Relaxed structures: ScAlN2

Films of ScAlN2 with (010) faces were cut to different thicknesses. Each has the bulk's composition, and bare surfaces. Indices refer to the conventional cell of the ordered crystal (Cm). The in-plane lattice was held at the bulk's, and all atoms relaxed.

The (010) surface of ScAlN2 (Cm), 5.1 Å film, relaxed in PBEsol (VASP):
12
Lattice="4.653 0 0 -0.005 5.9372 0 0 0 16.6549" pbc="T T F"
Sc 2.503 0.908 6.531
N 0.389 0.916 6.559
N 2.838 4.871 6.735
Al 0.004 5.103 6.896
Sc 0.221 1.994 8.327
N 2.642 2.015 8.327
Al 2.422 3.947 8.327
N 0.527 4.072 8.327
Al 0.004 5.103 9.759
N 2.838 4.871 9.92
N 0.389 0.916 10.096
Sc 2.503 0.908 10.124

The (010) surface of ScAlN2 (Cm), 10.2 Å film, relaxed in PBEsol (VASP):
24
Lattice="4.653 0 0 -0.005 5.9372 0 0 0 21.7787" pbc="T T F"
N 0.388 0.966 6.546
Sc 2.502 0.968 6.476
N 2.832 4.963 6.793
Al 4.645 5.18 7.008
Sc 0.215 2.03 8.296
N 2.649 2.065 8.253
Al 2.407 3.968 8.312
N 0.511 4.098 8.389
Sc 2.531 0.877 10.017
N 2.824 4.775 9.959
N 0.347 0.86 10.111
Al 0.081 4.873 10.066
Al 0.084 1.905 11.712
N 0.345 3.828 11.667
N 2.826 1.807 11.82
Sc 2.529 3.845 11.761
N 0.513 1.13 13.39
Al 2.409 0.999 13.467
Sc 0.213 4.999 13.483
N 2.647 5.034 13.525
Al 4.647 2.211 14.771
N 2.835 1.995 14.985
N 0.386 3.935 15.233
Sc 2.499 3.937 15.303

The (010) surface of ScAlN2 (Cm), 15.4 Å film, relaxed in PBEsol (VASP):
36
Lattice="4.653 0 0 -0.005 5.9372 0 0 0 26.9024" pbc="T T F"
Sc 2.499 0.999 6.487
N 0.387 0.998 6.563
N 2.831 4.984 6.763
Al 4.642 5.203 6.99
Sc 0.214 2.054 8.319
N 2.648 2.09 8.272
Al 2.405 3.996 8.287
N 0.511 4.124 8.371
N 2.828 4.816 9.921
Sc 2.53 0.908 10.038
Al 0.083 4.903 10.048
N 0.348 0.885 10.146
N 0.343 3.838 11.638
Sc 2.523 3.86 11.701
Al 0.082 1.91 11.779
N 2.821 1.835 11.852
Al 2.403 0.973 13.451
N 0.494 1.105 13.451
Sc 0.205 4.966 13.451
N 2.655 5.018 13.451
N 2.821 1.835 15.051
Al 0.082 1.91 15.124
Sc 2.523 3.86 15.201
N 0.343 3.838 15.265
N 0.348 0.885 16.757
Sc 2.53 0.908 16.864
Al 0.083 4.903 16.855
N 2.828 4.816 16.982
N 0.511 4.124 18.531
Sc 0.214 2.054 18.583
N 2.648 2.09 18.63
Al 2.405 3.996 18.616
Al 4.642 5.203 19.912
N 2.831 4.984 20.14
N 0.387 0.998 20.339
Sc 2.499 0.999 20.416
